Relaxed structures: MgSiPAs

The outermost plane of As on both faces of a (010) film of MgSiPAs was replaced by Sb or Bi. The film has 16 atoms in its cell. They relaxed, at the in-plane lattice that an earlier step gave it.

A (010) film of MgSiPAs, about 8 Å thick ({110} on the underlying tetragonal axes), relaxed in PBEsol (our DFT code):
16
Lattice="6.6533 0 0 -1.4412 6.3957 0 0 0 19.4829" pbc="T T F"
As 3.741 2.642 6.207
P -0.596 5.496 6.663
Mg 3.188 0.171 6.947
Si 5.646 3.345 7.151
P 0.409 2.271 8.495
Si 0.15 0.013 8.582
Mg 2.865 3.121 8.68
As 3.139 5.704 8.939
As -0.188 5.704 10.544
Mg -0.462 3.121 10.803
Si 3.476 0.013 10.901
P 3.736 2.271 10.988
Si 2.32 3.345 12.332
Mg 6.514 0.171 12.536
P 2.73 5.496 12.82
As 0.415 2.642 13.276

A (010) film of MgSiPAs, about 8 Å thick ({110} on the underlying tetragonal axes), relaxed in r2SCAN (VASP):
16
Lattice="6.6533 0 0 -1.4412 6.3957 0 0 0 19.4829" pbc="T T F"
As 3.761 2.628 6.198
P -0.579 5.493 6.694
Mg 3.207 0.16 6.905
Si 5.656 3.338 7.132
P 0.389 2.276 8.508
Si 0.14 0.017 8.595
Mg 2.843 3.136 8.655
As 3.123 5.714 8.918
As -0.204 5.714 10.564
Mg -0.484 3.136 10.828
Si 3.467 0.017 10.887
P 3.716 2.276 10.975
Si 2.33 3.338 12.351
Mg 6.534 0.16 12.578
P 2.748 5.493 12.789
As 0.434 2.628 13.285

A (010) film of MgSiPAs, about 8 Å thick ({110} on the underlying tetragonal axes), with Sb for the outermost As, relaxed in PBEsol (our DFT code):
16
Lattice="6.6533 0 0 -1.4412 6.3957 0 0 0 20.073" pbc="T T F"
Sb 3.654 2.64 6.227
P -0.602 5.529 6.953
Mg 3.233 0.013 7.168
Si 5.669 3.38 7.415
P 0.389 2.309 8.807
Si 0.172 0.046 8.882
Mg 2.857 3.128 8.966
As 3.169 5.717 9.242
As -0.158 5.717 10.831
Mg -0.469 3.128 11.107
Si 3.498 0.046 11.191
P 3.716 2.309 11.266
Si 2.342 3.38 12.658
Mg 6.56 0.013 12.905
P 2.724 5.529 13.119
Sb 0.328 2.64 13.846

A (010) film of MgSiPAs, about 8 Å thick ({110} on the underlying tetragonal axes), with Sb for the outermost As, relaxed in r2SCAN (VASP):
16
Lattice="6.6533 0 0 -1.4412 6.3957 0 0 0 20.073" pbc="T T F"
Sb 3.678 2.631 6.194
P -0.583 5.524 6.99
Mg 3.246 0.01 7.121
Si 5.688 3.37 7.395
P 0.372 2.307 8.821
Si 0.158 0.045 8.899
Mg 2.838 3.144 8.942
As 3.144 5.73 9.213
As -0.183 5.73 10.86
Mg -0.489 3.144 11.131
Si 3.484 0.045 11.174
P 3.699 2.307 11.252
Si 2.361 3.37 12.678
Mg 6.573 0.01 12.952
P 2.744 5.524 13.083
Sb 0.351 2.631 13.879

A (010) film of MgSiPAs, about 8 Å thick ({110} on the underlying tetragonal axes), with Bi for the outermost As, relaxed in PBEsol (our DFT code):
16
Lattice="6.6533 0 0 -1.4412 6.3957 0 0 0 20.073" pbc="T T F"
Bi 3.613 2.644 6.114
P -0.603 5.533 6.953
Mg 1.799 6.373 7.161
Si 5.67 3.383 7.405
P 0.391 2.319 8.806
Si 0.18 0.056 8.881
Mg 2.869 3.129 8.965
As 3.18 5.721 9.245
As -0.147 5.721 10.828
Mg -0.458 3.129 11.108
Si 3.507 0.056 11.192
P 3.718 2.319 11.267
Si 2.343 3.383 12.668
Mg 5.126 6.373 12.912
P 2.724 5.533 13.12
Bi 0.287 2.644 13.959

A (010) film of MgSiPAs, about 8 Å thick ({110} on the underlying tetragonal axes), with Bi for the outermost As, relaxed in r2SCAN (VASP):
16
Lattice="6.6533 0 0 -1.4412 6.3957 0 0 0 20.073" pbc="T T F"
Bi 3.649 2.636 6.077
P -0.585 5.525 6.991
Mg 1.804 6.384 7.116
Si 5.693 3.369 7.383
P 0.376 2.315 8.822
Si 0.162 0.052 8.899
Mg 2.851 3.144 8.94
As 3.149 5.733 9.213
As -0.178 5.733 10.86
Mg -0.475 3.144 11.133
Si 3.489 0.052 11.174
P 3.702 2.315 11.251
Si 2.366 3.369 12.689
Mg 5.131 6.384 12.957
P 2.742 5.525 13.082
Bi 0.323 2.636 13.996
